Tetragonal Fe6PtGe from first principles

The starting structure is that of Mn3Ge (Pm-3m), with half of the Ge replaced by Pt and Mn replaced by Fe in one ordered arrangement.

Method
VASP relaxed the cell in PBE, with PBE PAW potentials (Fe, Ge_d, Pt), a 500 eV cutoff, Gaussian smearing of 0.1 eV. That geometry also served for r2SCAN (VASP). A copy was also relaxed with the machine-learned potential SevenNet-l3i5.

Computing times, on virtual CPUs of a shared server
Method | k-points | One run
PBE (VASP) | 10×10×6 | 2.3 min on 16 CPUs
r2SCAN (VASP) | 10×10×6 | 18 min on 8 CPUs
SevenNet-l3i5 | n/a | under 1 s on 1 CPU
One run is the wall time to compute the 8-atom cell from scratch, at fixed geometry with those k-points, plus any analysis of its bands, orbitals and charges, which differs between methods.

The density of states is a broadened average over interpolated bands, and can be 20% or more from the value at the Fermi level itself. Bulk Fe6PtGe was computed with parallel spins. At its relaxed geometry under PBE, one antiparallel start ends about 260 meV per magnetic atom higher, and no other order was tried.

Structure
{"space_group": "P4/mmm (No. 123)", "abc_angstrom": [3.765, 3.765, 7.035], "angles": [90, 90, 90], "sites": [["Fe", "1c", 0.5, 0.5, 0], ["Fe", "4i", 0, 0.5, 0.2582], ["Fe", "1d", 0.5, 0.5, 0.5], ["Ge", "1b", 0, 0, 0.5], ["Pt", "1a", 0, 0, 0]]}

Properties
Property | PBE | SevenNet-l3i5 | r2SCAN
Formation energy (eV/atom) | −0.087 | −0.158 | n/a
Spin moment per atom (μB) | 1.82 | n/a | 2.06
Volume per atom (Å³) | 12.46 | 12.78 | n/a
Bulk modulus (GPa) | n/a | 134 | n/a
Density of states at E_F (states/eV per atom) | 0.78 | n/a | 0.75

It has no band gap in PBE, and the states at the Fermi level are mainly Fe d.

Stability
At 0 K, SevenNet-l3i5 finds it unstable, with imaginary vibration at the zone centre (down to 37i cm⁻¹).